Relaxed structures: Cu3Al

Films of Cu3Al with (100) faces were cut to different thicknesses. Each has the bulk's composition, and bare surfaces. Indices refer to the conventional cell of the ordered crystal (Pmmn). On the hexagonal axes of the simpler crystal in which Al and Cu aren't told apart, (100) is of the type {0001}. The in-plane lattice was held at the bulk's, and all atoms relaxed.

The (100) surface of Cu3Al (Pmmn), 4.2 Å film, relaxed in r2SCAN (VASP):
8
Lattice="5.1337 0 0 0 4.4825 0 0 0 15.0855" pbc="T T F"
Cu 1.289 0.741 6.497
Cu 3.845 0.741 6.497
Al 0 2.985 6.46
Cu 2.567 2.981 6.48
Cu 0 1.502 8.605
Al 2.567 1.498 8.625
Cu 1.278 3.742 8.589
Cu 3.855 3.742 8.589

The (100) surface of Cu3Al (Pmmn), 4.2 Å film, relaxed in PBEsol (GPAW):
8
Lattice="5.1373 0 0 0 4.4867 0 0 0 15.0855" pbc="T T F"
Al 0 2.986 6.449
Cu 1.293 0.743 6.497
Cu 3.844 0.743 6.497
Cu 2.569 2.987 6.475
Cu 0 1.5 8.61
Al 2.569 1.5 8.637
Cu 1.276 3.743 8.588
Cu 3.862 3.743 8.588

The (100) surface of Cu3Al (Pmmn), 6.3 Å film, relaxed in PBEsol (GPAW):
12
Lattice="5.1373 0 0 0 4.4867 0 0 0 17.1709" pbc="T T F"
Al 0 2.977 6.409
Cu 1.293 0.737 6.497
Cu 3.844 0.737 6.497
Cu 2.569 2.981 6.49
Cu 0 1.517 8.585
Al 2.569 1.505 8.585
Cu 1.268 3.753 8.585
Cu 3.869 3.753 8.585
Cu 1.293 0.737 10.674
Cu 3.844 0.737 10.674
Cu 2.569 2.981 10.681
Al 0 2.977 10.762

The (100) surface of Cu3Al (Pmmn), 8.3 Å film, relaxed in r2SCAN (VASP):
16
Lattice="5.1337 0 0 0 4.4825 0 0 0 19.2564" pbc="T T F"
Al 0 2.951 6.415
Cu 1.272 0.723 6.511
Cu 3.861 0.723 6.511
Cu 2.567 2.966 6.509
Cu 0 1.508 8.626
Al 2.567 1.491 8.564
Cu 1.268 3.744 8.58
Cu 3.866 3.744 8.58
Cu 2.567 2.974 10.631
Cu 1.299 0.738 10.676
Cu 3.834 0.738 10.676
Al 0 2.991 10.692
Cu 0 1.517 12.747
Cu 1.294 3.76 12.746
Cu 3.839 3.76 12.746
Al 2.567 1.532 12.842

The (100) surface of Cu3Al (Pmmn), 8.3 Å film, relaxed in PBEsol (GPAW):
16
Lattice="5.1373 0 0 0 4.4867 0 0 0 19.2564" pbc="T T F"
Al 0 2.948 6.414
Cu 1.279 0.716 6.504
Cu 3.859 0.716 6.504
Cu 2.569 2.962 6.503
Cu 0 1.503 8.616
Al 2.569 1.495 8.567
Cu 1.27 3.747 8.582
Cu 3.868 3.747 8.582
Cu 2.569 2.984 10.64
Cu 1.299 0.74 10.674
Cu 3.838 0.74 10.674
Al 0 2.991 10.69
Cu 0 1.524 12.753
Al 2.569 1.538 12.842
Cu 1.29 3.771 12.752
Cu 3.847 3.771 12.752
